Relaxed structures: Ti2Pd

In Ti2Pd, every Ti atom was replaced by Mg, Zr or Ta. Each began in the structure of Ti2Pd, and the atoms and the lattice relaxed within its symmetry.

Ti2Pd (I4/mmm), relaxed in optB86b-vdW (VASP):
{"group": "I4/mmm", "cell": {"a": 3.098, "c": 9.864}, "sites": [["Pd", "2a", 0, 0, 0], ["Ti", "4e", 0, 0, 0.3355]]}

Ti2Pd (I4/mmm), relaxed in vdW-DF-cx (SIESTA):
{"group": "I4/mmm", "cell": {"a": 3.089, "c": 9.861}, "sites": [["Pd", "2a", 0, 0, 0], ["Ti", "4e", 0, 0, 0.3359]]}

Mg2Pd (I4/mmm), relaxed in r2SCAN (our DFT code):
{"group": "I4/mmm", "cell": {"a": 3.243, "c": 10.112}, "sites": [["Mg", "4e", 0, 0, 0.3535], ["Pd", "2a", 0, 0, 0]]}

Mg2Pd (I4/mmm), relaxed in PBEsol (our DFT code):
{"group": "I4/mmm", "cell": {"a": 3.232, "c": 10.085}, "sites": [["Mg", "4e", 0, 0, 0.3536], ["Pd", "2a", 0, 0, 0]]}

Mg2Pd (I4/mmm), relaxed in optB86b-vdW (VASP):
{"group": "I4/mmm", "cell": {"a": 3.248, "c": 10.073}, "sites": [["Mg", "4e", 0, 0, 0.3529], ["Pd", "2a", 0, 0, 0]]}

Mg2Pd (I4/mmm), relaxed in BEEF-vdW (VASP):
{"group": "I4/mmm", "cell": {"a": 3.294, "c": 10.17}, "sites": [["Mg", "4e", 0, 0, 0.3516], ["Pd", "2a", 0, 0, 0]]}

Mg2Pd (I4/mmm), relaxed in r2SCAN+SOC (our DFT code):
{"group": "I4/mmm", "cell": {"a": 3.243, "c": 10.11}, "sites": [["Mg", "4e", 0, 0, 0.3535], ["Pd", "2a", 0, 0, 0]]}

Mg2Pd (I4/mmm), relaxed in HSE06 (our DFT code):
{"group": "I4/mmm", "cell": {"a": 3.238, "c": 10.3}, "sites": [["Mg", "4e", 0, 0, 0.3548], ["Pd", "2a", 0, 0, 0]]}

Zr2Pd (I4/mmm), relaxed in r2SCAN (our DFT code):
{"group": "I4/mmm", "cell": {"a": 3.338, "c": 10.776}, "sites": [["Pd", "2a", 0, 0, 0], ["Zr", "4e", 0, 0, 0.3436]]}

Zr2Pd (I4/mmm), relaxed in optB86b-vdW (VASP):
{"group": "I4/mmm", "cell": {"a": 3.328, "c": 10.692}, "sites": [["Pd", "2a", 0, 0, 0], ["Zr", "4e", 0, 0, 0.3434]]}

Zr2Pd (I4/mmm), relaxed in BEEF-vdW (VASP):
{"group": "I4/mmm", "cell": {"a": 3.354, "c": 10.88}, "sites": [["Pd", "2a", 0, 0, 0], ["Zr", "4e", 0, 0, 0.3426]]}

Zr2Pd (I4/mmm), relaxed in r2SCAN+SOC (our DFT code):
{"group": "I4/mmm", "cell": {"a": 3.34, "c": 10.762}, "sites": [["Pd", "2a", 0, 0, 0], ["Zr", "4e", 0, 0, 0.3436]]}

Zr2Pd (I4/mmm), relaxed in HSE06 (our DFT code):
{"group": "I4/mmm", "cell": {"a": 3.317, "c": 10.903}, "sites": [["Pd", "2a", 0, 0, 0], ["Zr", "4e", 0, 0, 0.3429]]}

Zr2Pd (I4/mmm), relaxed in vdW-DF-cx (SIESTA):
{"group": "I4/mmm", "cell": {"a": 3.316, "c": 10.649}, "sites": [["Pd", "2a", 0, 0, 0], ["Zr", "4e", 0, 0, 0.3437]]}

Ta2Pd (I4/mmm), unstable to distortion according to a learned potential, relaxed in PBEsol (our DFT code):
{"group": "I4/mmm", "cell": {"a": 2.797, "c": 12.629}, "sites": [["Pd", "2a", 0, 0, 0], ["Ta", "4e", 0, 0, 0.3381]]}

Ta2Pd (I4/mmm), unstable to distortion according to a learned potential, relaxed in optB86b-vdW (VASP):
{"group": "I4/mmm", "cell": {"a": 2.814, "c": 12.692}, "sites": [["Pd", "2a", 0, 0, 0], ["Ta", "4e", 0, 0, 0.3379]]}

Ta2Pd (I4/mmm), unstable to distortion according to a learned potential, relaxed in BEEF-vdW (VASP):
{"group": "I4/mmm", "cell": {"a": 2.841, "c": 12.808}, "sites": [["Pd", "2a", 0, 0, 0], ["Ta", "4e", 0, 0, 0.3369]]}

Ta2Pd (I4/mmm), unstable to distortion according to a learned potential, relaxed in r2SCAN+SOC (our DFT code):
{"group": "I4/mmm", "cell": {"a": 2.815, "c": 12.689}, "sites": [["Pd", "2a", 0, 0, 0], ["Ta", "4e", 0, 0, 0.3378]]}

Ta2Pd (I4/mmm), unstable to distortion according to a learned potential, relaxed in HSE06 (our DFT code):
{"group": "I4/mmm", "cell": {"a": 2.817, "c": 12.668}, "sites": [["Pd", "2a", 0, 0, 0], ["Ta", "4e", 0, 0, 0.3374]]}

Mg2Pd (I4/mmm), held on the lattice of Ti2Pd, relaxed in r2SCAN (our DFT code):
{"group": "I4/mmm", "cell": {"a": 3.101, "c": 9.937}, "sites": [["Mg", "4e", 0, 0, 0.3503], ["Pd", "2a", 0, 0, 0]]}

Mg2Pd (I4/mmm), held on the lattice of Ti2Pd, relaxed in PBEsol (our DFT code):
{"group": "I4/mmm", "cell": {"a": 3.086, "c": 9.793}, "sites": [["Mg", "4e", 0, 0, 0.3494], ["Pd", "2a", 0, 0, 0]]}

Mg2Pd (I4/mmm), held on the lattice of Ti2Pd, relaxed in optB86b-vdW (VASP):
{"group": "I4/mmm", "cell": {"a": 3.098, "c": 9.864}, "sites": [["Mg", "4e", 0, 0, 0.3493], ["Pd", "2a", 0, 0, 0]]}

Mg2Pd (I4/mmm), held on the lattice of Ti2Pd, relaxed in BEEF-vdW (VASP):
{"group": "I4/mmm", "cell": {"a": 3.117, "c": 10.055}, "sites": [["Mg", "4e", 0, 0, 0.3486], ["Pd", "2a", 0, 0, 0]]}

Mg2Pd (I4/mmm), held on the lattice of Ti2Pd, relaxed in r2SCAN+SOC (our DFT code):
{"group": "I4/mmm", "cell": {"a": 3.102, "c": 9.929}, "sites": [["Mg", "4e", 0, 0, 0.3502], ["Pd", "2a", 0, 0, 0]]}

Mg2Pd (I4/mmm), held on the lattice of Ti2Pd, relaxed in HSE06 (our DFT code):
{"group": "I4/mmm", "cell": {"a": 3.066, "c": 10.128}, "sites": [["Mg", "4e", 0, 0, 0.3508], ["Pd", "2a", 0, 0, 0]]}
